Trigonal Cd4Cu4S7Se from first principles

Cd4Cu4S7Se was built from Mg4Zn4S7Se (P3m1; itself made from ZnS by substitution) by replacing Mg by Cd, then replacing Zn by Cu.

Our DFT code relaxed the cell in r2SCAN, with our DFT code's soft PAW datasets, plane waves to 500 eV, Gaussian smearing of 0.1 eV. A copy was also relaxed with PBEsol (our DFT code) and the machine-learned potential PET-OMAD-S.

Computing times, on virtual CPUs of a shared AMD EPYC server
Method | k-points | One run
r2SCAN (our DFT code) | 10×10×1 | 1.8 min on 1 CPU
PBEsol (our DFT code) | 10×10×1 | 67 s on 1 CPU
r2SCAN+D4+SOC (our DFT code) | 10×10×1 | 1.7 min on 4 CPUs
HSE06 (VASP) | 6×6×1 | not given
PET-OMAD-S | n/a | under 1 s on 1 CPU
One run is the wall time to compute the 16-atom cell from scratch, at fixed geometry with those k-points, plus any analysis of its bands, orbitals and charges, which differs between methods.

The formation energy's elemental references include the S8 molecule. The density of states is a broadened average over interpolated bands, and can be 20% or more from the value at the Fermi level itself.

Property | r2SCAN | PBEsol | PET-OMAD-S
Formation energy (eV/atom) | −0.445 | −0.329 | −0.318
Volume per atom (Å³) | 21.33 | 20.68 | 20.77
Bulk modulus (GPa) | n/a | n/a | 68
Density of states within 0.4 eV of E_F (states/eV per atom) | 0.63 | 0.61 | n/a
Highest phonon at Γ (cm⁻¹) | 312 | 317 | 312

It has no band gap in r2SCAN, and the states at the Fermi level are mainly S p and Cu d.

At 0 K, r2SCAN finds no imaginary vibration at the zone centre.

The crystal is trigonal, P3m1 (No. 156), with a = 3.877 Å, c = 26.217 Å. Its sites are Cd 1c (2/3, 1/3, 0.3839), 1b (1/3, 2/3, 0.1379), 1a (0, 0, 0.9874), 1b (1/3, 2/3, 0.6320); S 1c (2/3, 1/3, 0.4797), 1b (1/3, 2/3, 0.2321), 1a (0, 0, 0.3419), 1c (2/3, 1/3, 0.9458), 1b (1/3, 2/3, 0.7283), 1a (0, 0, 0.8360), 1a (0, 0, 0.5902); Cu 1a (0, 0, 0.2550), 1c (2/3, 1/3, 0.8594), 1a (0, 0, 0.7500), 1a (0, 0, 0.5035); Se 1a (0, 0, 0.0870).